Crystal record: NaAuSrSe2 (P2/c)

This crystal was built from NaAuPbSe2 (P2/c) by replacing Pb by Sr.

How was it computed?
The geometry is from r2SCAN (our DFT code, 500 eV cutoff) under symmetry constraints. Single-point runs followed with the hybrid HSE06 (VASP) and the hybrid DSH+SOC (our DFT code). Values from PBEsol (our DFT code) follow a separate relaxation.

Computing times, on virtual CPUs of a shared Intel Xeon server
Method | k-points | One run
r2SCAN (our DFT code) | 3×5×3 | 94 s on 1 CPU
PBEsol (our DFT code) | 3×5×3 | 42 s on 1 CPU
revTPSS (VASP) | 3×5×3 | not given
OFR2 (VASP) | 3×5×3 | not given
HSE06 (VASP) | 2×3×2 | not given
DSH+SOC (our DFT code) | 2×3×2 | 5.5 min on 4 CPUs
One run is the wall time to compute the 10-atom cell from scratch, at fixed geometry with those k-points, plus any analysis of its bands, orbitals and charges, which differs between methods. One run of DSH+SOC (our DFT code) leaves out the run for its permittivity.

DSH is the doubly screened hybrid on PBE, with full exact exchange at short range, a share 1/ε∞ at long range, and a range that follows from the valence electrons' density. By the cell's electronic permittivity in r2SCAN, 1/ε∞ is 19.5%.

Where are the atoms?
data_NaAuSrSe2
_symmetry_space_group_name_H-M 'P2/c'
_symmetry_Int_Tables_number 13
_cell_length_a 7.294
_cell_length_b 4.841
_cell_length_c 8.006
_cell_angle_alpha 90
_cell_angle_beta 103.24
_cell_angle_gamma 90
loop_
_atom_site_label
_atom_site_fract_x
_atom_site_fract_y
_atom_site_fract_z
Na1 0 0.5276 0.25
Se1 0.2804 0.714 0.0391
Au1 0 0 0
Sr1 0.5 0.2033 0.25

Sr has 6 Se at 3.13 to 3.21 Å.

What does the calculation predict?
Property | Method and value
Band gap (eV) | r2SCAN gives 2.51, HSE06 gives 3.03, PBEsol gives 2.02, DSH+SOC gives 3.54
Formation energy (eV/atom) | r2SCAN gives −1.371, PBEsol gives −1.149
Volume per atom (Å³) | r2SCAN gives 27.52, PBEsol gives 26.72
Mean static permittivity | r2SCAN gives 10.0, PBEsol gives 11.1
Bulk modulus (GPa) | PBEsol gives 34
Harmonic-mean electron mass (m_e) | r2SCAN gives 0.433, PBEsol gives 0.433
Harmonic-mean hole mass (m_e) | r2SCAN gives 0.67, PBEsol gives 0.63
Long-wavelength refractive index | r2SCAN gives 2.26, PBEsol gives 2.43
Shear modulus (GPa) | PBEsol gives 14
Debye temperature from elasticity (K) | PBEsol gives 173

In r2SCAN the gap is indirect; the valence edge is mainly Se p.

What is known of its stability?
At 0 K, r2SCAN finds no imaginary vibration at the zone centre.